Relaxed structures: WMo

In WMo, every Mo atom was replaced by Ti or Nb. Each began in the structure of WMo, and the atoms and the lattice relaxed within its symmetry.

WTi (Imma), relaxed in PBE (VASP):
{"group": "Imma", "cell": {"a": 3.194, "b": 4.518, "c": 9.042}, "sites": [["Ti", "4e", 0, 0.25, 0.3827], ["W", "4e", 0, 0.25, 0.8658]]}

WNb (Imma), relaxed in PBE (VASP):
{"group": "Imma", "cell": {"a": 3.23, "b": 4.576, "c": 9.196}, "sites": [["Nb", "4e", 0, 0.25, 0.3779], ["W", "4e", 0, 0.25, 0.8713]]}

WTi (Imma), held on the lattice of WMo, relaxed in PBE (VASP):
{"group": "Imma", "cell": {"a": 3.171, "b": 4.488, "c": 8.983}, "sites": [["Ti", "4e", 0, 0.25, 0.6177], ["W", "4e", 0, 0.25, 0.1334]]}
